Relaxed structures: RbCdCrCl6

In RbCdCrCl6, one Cr atom in 6 was replaced by Ti or Mn. All runs used one cell of 54 atoms, in which the atoms and the lattice relaxed.

RbCdCrCl6 (P312), spin-polarized, relaxed in HSE06:
{"group": "P312", "cell": {"a": 6.567, "c": 7.303}, "sites": [["Cd", "1f", "2/3", "1/3", 0.5], ["Cl", "6l", 0.0321, 0.3852, 0.6891], ["Cr", "1d", "1/3", "2/3", 0.5], ["Rb", "1a", 0, 0, 0]]}

RbCdCrCl6 (P312), spin-polarized, relaxed in PBEsol:
{"group": "P312", "cell": {"a": 6.475, "c": 7.194}, "sites": [["Cd", "1d", "1/3", "2/3", 0.5], ["Cl", "6l", 0.3841, 0.0326, 0.3096], ["Cr", "1f", "2/3", "1/3", 0.5], ["Rb", "1a", 0, 0, 0]]}

RbCdCrCl6 (P312), spin-polarized, relaxed in r2SCAN:
{"group": "P312", "cell": {"a": 6.524, "c": 7.285}, "sites": [["Cd", "1f", "2/3", "1/3", 0.5], ["Cl", "6l", 0.0311, 0.3818, 0.6901], ["Cr", "1d", "1/3", "2/3", 0.5], ["Rb", "1a", 0, 0, 0]]}

RbCdCrCl6 (P312), spin-polarized, relaxed in r2SCAN+rVV10:
{"group": "P312", "cell": {"a": 6.481, "c": 7.151}, "sites": [["Cd", "1f", "2/3", "1/3", 0.5], ["Cl", "6l", 0.0307, 0.3809, 0.6938], ["Cr", "1d", "1/3", "2/3", 0.5], ["Rb", "1a", 0, 0, 0]]}

RbCdCrCl6 (P312), spin-polarized, relaxed in HISS:
{"group": "P312", "cell": {"a": 6.531, "c": 7.273}, "sites": [["Cd", "1f", "2/3", "1/3", 0.5], ["Cl", "6l", 0.0314, 0.3838, 0.6891], ["Cr", "1d", "1/3", "2/3", 0.5], ["Rb", "1a", 0, 0, 0]]}

Ti substituting for Cr in RbCdCrCl6 (P312), 1 in 6, spin-polarized, relaxed in HSE06:
{"group": "R32", "cell": {"a": 11.413, "c": 43.725}, "sites": [["Cd", "9d", 0, 0.6608, 0], ["Cd", "9e", 0, 0.667, 0.5], ["Cl", "18f", 0.0807, 0.8822, 0.0328], ["Cl", "18f", 0.085, 0.8918, 0.6984], ["Cl", "18f", 0.0864, 0.8927, 0.8647], ["Cl", "18f", 0.0865, 0.8925, 0.1984], ["Cl", "18f", 0.0868, 0.8929, 0.5315], ["Cl", "18f", 0.0914, 0.8976, 0.3647], ["Cr", "3b", 0, 0, 0.5], ["Cr", "6c", 0, 0, 0.1669], ["Cr", "6c", 0, 0, 0.3331], ["Rb", "18f", 0.0007, 0.3318, 0.9165], ["Ti", "3a", 0, 0, 0]]}

Ti substituting for Cr in RbCdCrCl6 (P312), 1 in 6, spin-polarized, relaxed in PBEsol:
{"group": "R32", "cell": {"a": 11.261, "c": 42.993}, "sites": [["Cd", "9d", 0, 0.6673, 0], ["Cd", "9e", 0, 0.6596, 0.5], ["Cl", "18f", 0.0775, 0.8803, 0.5334], ["Cl", "18f", 0.0864, 0.8932, 0.1985], ["Cl", "18f", 0.087, 0.8933, 0.3648], ["Cl", "18f", 0.0873, 0.8932, 0.6988], ["Cl", "18f", 0.0877, 0.8938, 0.0318], ["Cl", "18f", 0.0925, 0.8987, 0.8652], ["Cr", "3a", 0, 0, 0], ["Cr", "6c", 0, 0, 0.1666], ["Cr", "6c", 0, 0, 0.3329], ["Rb", "18f", 0.001, 0.3306, 0.4166], ["Ti", "3b", 0, 0, 0.5]]}

Ti substituting for Cr in RbCdCrCl6 (P312), 1 in 6, spin-polarized, relaxed in r2SCAN:
{"group": "R32", "cell": {"a": 11.342, "c": 43.581}, "sites": [["Cd", "9d", 0, 0.6672, 0], ["Cd", "9e", 0, 0.6606, 0.5], ["Cl", "18f", 0.082, 0.8824, 0.533], ["Cl", "18f", 0.0872, 0.8925, 0.1985], ["Cl", "18f", 0.0883, 0.8928, 0.6987], ["Cl", "18f", 0.0883, 0.8932, 0.3648], ["Cl", "18f", 0.0889, 0.8936, 0.0317], ["Cl", "18f", 0.0934, 0.8982, 0.865], ["Cr", "3a", 0, 0, 0], ["Cr", "6c", 0, 0, 0.1667], ["Cr", "6c", 0, 0, 0.333], ["Rb", "18f", 0.0012, 0.3316, 0.4166], ["Ti", "3b", 0, 0, 0.5]]}

Ti substituting for Cr in RbCdCrCl6 (P312), 1 in 6, spin-polarized, relaxed in r2SCAN+rVV10:
{"group": "R32", "cell": {"a": 11.271, "c": 42.704}, "sites": [["Cd", "9d", 0, 0.6673, 0], ["Cd", "9e", 0, 0.6603, 0.5], ["Cl", "18f", 0.082, 0.882, 0.5337], ["Cl", "18f", 0.0871, 0.8922, 0.1993], ["Cl", "18f", 0.088, 0.8923, 0.6995], ["Cl", "18f", 0.0889, 0.8936, 0.3653], ["Cl", "18f", 0.0894, 0.8936, 0.0324], ["Cl", "18f", 0.0942, 0.8987, 0.8656], ["Cr", "3a", 0, 0, 0], ["Cr", "6c", 0, 0, 0.1668], ["Cr", "6c", 0, 0, 0.3328], ["Rb", "18f", 0.0016, 0.3315, 0.4165], ["Ti", "3b", 0, 0, 0.5]]}

Mn substituting for Cr in RbCdCrCl6 (P312), 1 in 6, spin-polarized, relaxed in HSE06:
{"group": "C2", "cell": {"a": 19.851, "b": 11.318, "c": 15.992, "beta": 113.94}, "sites": [["Cd", "2a", 0, 0.4187, 0], ["Cd", "2b", 0, 0.9216, 0.5], ["Cd", "4c", 0.1655, 0.9195, 0.9966], ["Cd", "4c", 0.1731, 0.4191, 0.5127], ["Cl", "4c", 0.0113, 0.2353, 0.9048], ["Cl", "4c", 0.0136, 0.7309, 0.4083], ["Cl", "4c", 0.0214, 0.9426, 0.9045], ["Cl", "4c", 0.0258, 0.4447, 0.4111], ["Cl", "4c", 0.0373, 0.0785, 0.4064], ["Cl", "4c", 0.0396, 0.5736, 0.9051], ["Cl", "4c", 0.1276, 0.0747, 0.0923], ["Cl", "4c", 0.1388, 0.5639, 0.6103], ["Cl", "4c", 0.1428, 0.938, 0.5922], ["Cl", "4c", 0.1435, 0.4455, 0.0954], ["Cl", "4c", 0.1536, 0.7374, 0.093], ["Cl", "4c", 0.1565, 0.2298, 0.5995], ["Cl", "4c", 0.1782, 0.2386, 0.4097], ["Cl", "4c", 0.1793, 0.7346, 0.9046], ["Cl", "4c", 0.1827, 0.9434, 0.4009], ["Cl", "4c", 0.1905, 0.4423, 0.9085], ["Cl", "4c", 0.2056, 0.0764, 0.9038], ["Cl", "4c", 0.2071, 0.5693, 0.4088], ["Cr", "2a", 0, 0.0836, 0], ["Cr", "4c", 0.1653, 0.0831, 0.5], ["Cr", "4c", 0.167, 0.5849, 0.0005], ["Mn", "2b", 0, 0.5833, 0.5], ["Rb", "4c", 0.0835, 0.2582, 0.7506], ["Rb", "4c", 0.0851, 0.7441, 0.249], ["Rb", "4c", 0.246, 0.2501, 0.2502]]}

Mn substituting for Cr in RbCdCrCl6 (P312), 1 in 6, spin-polarized, relaxed in PBEsol:
{"group": "C2", "cell": {"a": 19.563, "b": 11.159, "c": 15.743, "beta": 113.99}, "sites": [["Cd", "2a", 0, 0.4188, 0], ["Cd", "2b", 0, 0.9208, 0.5], ["Cd", "4c", 0.1654, 0.9196, 0.9959], ["Cd", "4c", 0.1731, 0.4194, 0.5133], ["Cl", "4c", 0.0114, 0.2349, 0.904], ["Cl", "4c", 0.0145, 0.7305, 0.4081], ["Cl", "4c", 0.0206, 0.9419, 0.9036], ["Cl", "4c", 0.0262, 0.4436, 0.4109], ["Cl", "4c", 0.0371, 0.08, 0.4063], ["Cl", "4c", 0.0394, 0.5744, 0.9043], ["Cl", "4c", 0.1279, 0.0754, 0.0929], ["Cl", "4c", 0.1382, 0.5642, 0.6123], ["Cl", "4c", 0.1436, 0.9373, 0.593], ["Cl", "4c", 0.144, 0.4455, 0.0965], ["Cl", "4c", 0.1534, 0.7376, 0.0936], ["Cl", "4c", 0.157, 0.2295, 0.601], ["Cl", "4c", 0.1788, 0.2386, 0.4095], ["Cl", "4c", 0.1797, 0.734, 0.9038], ["Cl", "4c", 0.1821, 0.9435, 0.4], ["Cl", "4c", 0.1901, 0.4414, 0.9083], ["Cl", "4c", 0.2052, 0.0775, 0.9027], ["Cl", "4c", 0.2064, 0.5695, 0.408], ["Cr", "2a", 0, 0.0835, 0], ["Cr", "4c", 0.1655, 0.0831, 0.5003], ["Cr", "4c", 0.1671, 0.585, 0.0006], ["Mn", "2b", 0, 0.5827, 0.5], ["Rb", "4c", 0.0832, 0.2589, 0.7504], ["Rb", "4c", 0.0851, 0.7439, 0.2492], ["Rb", "4c", 0.2456, 0.2503, 0.2501]]}

Mn substituting for Cr in RbCdCrCl6 (P312), 1 in 6, spin-polarized, relaxed in r2SCAN:
{"group": "C2", "cell": {"a": 19.714, "b": 11.244, "c": 15.922, "beta": 113.83}, "sites": [["Cd", "2a", 0, 0.4188, 0], ["Cd", "2b", 0, 0.9208, 0.5], ["Cd", "4c", 0.1653, 0.9197, 0.9958], ["Cd", "4c", 0.1728, 0.4192, 0.5128], ["Cl", "4c", 0.012, 0.2358, 0.9041], ["Cl", "4c", 0.0151, 0.7311, 0.4082], ["Cl", "4c", 0.0208, 0.9408, 0.9036], ["Cl", "4c", 0.0262, 0.4423, 0.4109], ["Cl", "4c", 0.0365, 0.0797, 0.406], ["Cl", "4c", 0.0389, 0.5747, 0.9043], ["Cl", "4c", 0.1285, 0.076, 0.0927], ["Cl", "4c", 0.1384, 0.5651, 0.6114], ["Cl", "4c", 0.1433, 0.9362, 0.5929], ["Cl", "4c", 0.1438, 0.4445, 0.0964], ["Cl", "4c", 0.1526, 0.7384, 0.0932], ["Cl", "4c", 0.156, 0.2301, 0.6003], ["Cl", "4c", 0.1792, 0.2389, 0.4092], ["Cl", "4c", 0.1803, 0.7348, 0.9037], ["Cl", "4c", 0.1826, 0.9419, 0.4002], ["Cl", "4c", 0.1905, 0.4403, 0.9085], ["Cl", "4c", 0.2046, 0.0781, 0.9027], ["Cl", "4c", 0.2059, 0.5702, 0.4082], ["Cr", "2a", 0, 0.0835, 0], ["Cr", "4c", 0.1654, 0.0829, 0.5], ["Cr", "4c", 0.1671, 0.5851, 0.0006], ["Mn", "2b", 0, 0.5827, 0.5], ["Rb", "4c", 0.0831, 0.2592, 0.7504], ["Rb", "4c", 0.085, 0.7435, 0.2493], ["Rb", "4c", 0.2456, 0.2509, 0.2501]]}

Mn substituting for Cr in RbCdCrCl6 (P312), 1 in 6, spin-polarized, relaxed in r2SCAN+rVV10:
{"group": "C2", "cell": {"a": 19.594, "b": 11.166, "c": 15.642, "beta": 114.08}, "sites": [["Cd", "2a", 0, 0.4191, 0], ["Cd", "2b", 0, 0.9206, 0.5], ["Cd", "4c", 0.1646, 0.9202, 0.994], ["Cd", "4c", 0.1733, 0.4191, 0.5145], ["Cl", "4c", 0.011, 0.236, 0.9018], ["Cl", "4c", 0.0154, 0.7311, 0.4068], ["Cl", "4c", 0.0195, 0.9402, 0.9009], ["Cl", "4c", 0.0265, 0.4414, 0.4097], ["Cl", "4c", 0.0355, 0.08, 0.4038], ["Cl", "4c", 0.0384, 0.5741, 0.9019], ["Cl", "4c", 0.1293, 0.0764, 0.0937], ["Cl", "4c", 0.1385, 0.5643, 0.6151], ["Cl", "4c", 0.1441, 0.9345, 0.5939], ["Cl", "4c", 0.1443, 0.4451, 0.0987], ["Cl", "4c", 0.1524, 0.7396, 0.094], ["Cl", "4c", 0.1566, 0.2292, 0.6028], ["Cl", "4c", 0.1785, 0.2399, 0.4075], ["Cl", "4c", 0.1799, 0.7347, 0.9011], ["Cl", "4c", 0.1817, 0.9423, 0.3969], ["Cl", "4c", 0.1906, 0.4394, 0.9078], ["Cl", "4c", 0.2038, 0.0795, 0.8999], ["Cl", "4c", 0.2053, 0.5703, 0.4073], ["Cr", "2a", 0, 0.0834, 0], ["Cr", "4c", 0.1653, 0.0827, 0.4995], ["Cr", "4c", 0.1673, 0.5855, 0.0006], ["Mn", "2b", 0, 0.5824, 0.5], ["Rb", "4c", 0.0825, 0.2609, 0.7502], ["Rb", "4c", 0.0853, 0.7418, 0.2495], ["Rb", "4c", 0.2449, 0.2513, 0.2499]]}

Mn substituting for Cr in RbCdCrCl6 (P312), 1 in 6, spin-polarized, relaxed in HISS:
{"group": "C2", "cell": {"a": 19.737, "b": 11.259, "c": 15.918, "beta": 113.93}, "sites": [["Cd", "2a", 0, 0.4187, 0], ["Cd", "2b", 0, 0.9213, 0.5], ["Cd", "4c", 0.1656, 0.9195, 0.9967], ["Cd", "4c", 0.1729, 0.4191, 0.5122], ["Cl", "4c", 0.0117, 0.2356, 0.9047], ["Cl", "4c", 0.014, 0.731, 0.4084], ["Cl", "4c", 0.0214, 0.9419, 0.9044], ["Cl", "4c", 0.0256, 0.4442, 0.411], ["Cl", "4c", 0.0369, 0.0785, 0.4062], ["Cl", "4c", 0.0391, 0.574, 0.905], ["Cl", "4c", 0.1279, 0.075, 0.0925], ["Cl", "4c", 0.1393, 0.5648, 0.61], ["Cl", "4c", 0.1429, 0.9377, 0.5925], ["Cl", "4c", 0.1436, 0.4446, 0.0953], ["Cl", "4c", 0.1533, 0.7376, 0.0931], ["Cl", "4c", 0.1559, 0.2303, 0.5993], ["Cl", "4c", 0.1784, 0.2386, 0.4093], ["Cl", "4c", 0.1796, 0.735, 0.9045], ["Cl", "4c", 0.1829, 0.9424, 0.4012], ["Cl", "4c", 0.1904, 0.4416, 0.9082], ["Cl", "4c", 0.2052, 0.0767, 0.9039], ["Cl", "4c", 0.2066, 0.57, 0.4086], ["Cr", "2a", 0, 0.0836, 0], ["Cr", "4c", 0.1653, 0.0831, 0.5], ["Cr", "4c", 0.167, 0.5849, 0.0004], ["Mn", "2b", 0, 0.5834, 0.5], ["Rb", "4c", 0.0834, 0.2578, 0.7505], ["Rb", "4c", 0.085, 0.7444, 0.249], ["Rb", "4c", 0.246, 0.2505, 0.2501]]}
